Relaxed structures: Zr2Ti2Si3Ge

Shear strain was applied to Zr2Ti2Si3Ge between [100] and [001]. The strain is the decrease of the right angle between them, in hundredths of a radian. Indices refer to the conventional cell of the ordered crystal (Pm). Only the atoms relaxed in the strained cells.

Zr2Ti2Si3Ge (Pm), +0.75% shear strain between [100] and [001], relaxed in PBEsol (GPAW):
{"group": "Pm", "cell": {"a": 5.167, "b": 3.724, "c": 6.731, "beta": 90.34}, "sites": [["Ge", "1a", 0.5506, 0, 0.219], ["Si", "1a", 0.3393, 0, 0.6923], ["Si", "1b", 0.0579, 0.5, 0.7781], ["Si", "1b", 0.852, 0.5, 0.3121], ["Ti", "1a", 0.8255, 0, 0.5765], ["Ti", "1b", 0.3273, 0.5, 0.431], ["Zr", "1a", 0.0678, 0, 0.0718], ["Zr", "1b", 0.5736, 0.5, 0.9192]]}

Zr2Ti2Si3Ge (Pm), +1.5% shear strain between [100] and [001], relaxed in PBEsol (GPAW):
{"group": "Pm", "cell": {"a": 5.167, "b": 3.724, "c": 6.731, "beta": 90.77}, "sites": [["Ge", "1a", 0.5506, 0, 0.219], ["Si", "1a", 0.3387, 0, 0.6924], ["Si", "1b", 0.0579, 0.5, 0.778], ["Si", "1b", 0.8525, 0.5, 0.3121], ["Ti", "1a", 0.8247, 0, 0.5765], ["Ti", "1b", 0.328, 0.5, 0.4311], ["Zr", "1a", 0.0674, 0, 0.0717], ["Zr", "1b", 0.5742, 0.5, 0.9192]]}

Zr2Ti2Si3Ge (Pm), +2.25% shear strain between [100] and [001], relaxed in PBEsol (GPAW):
{"group": "Pm", "cell": {"a": 5.167, "b": 3.724, "c": 6.731, "beta": 91.2}, "sites": [["Ge", "1a", 0.5507, 0, 0.219], ["Si", "1a", 0.3381, 0, 0.6924], ["Si", "1b", 0.0579, 0.5, 0.778], ["Si", "1b", 0.853, 0.5, 0.3121], ["Ti", "1a", 0.8238, 0, 0.5766], ["Ti", "1b", 0.3288, 0.5, 0.4312], ["Zr", "1a", 0.0669, 0, 0.0716], ["Zr", "1b", 0.5747, 0.5, 0.9191]]}
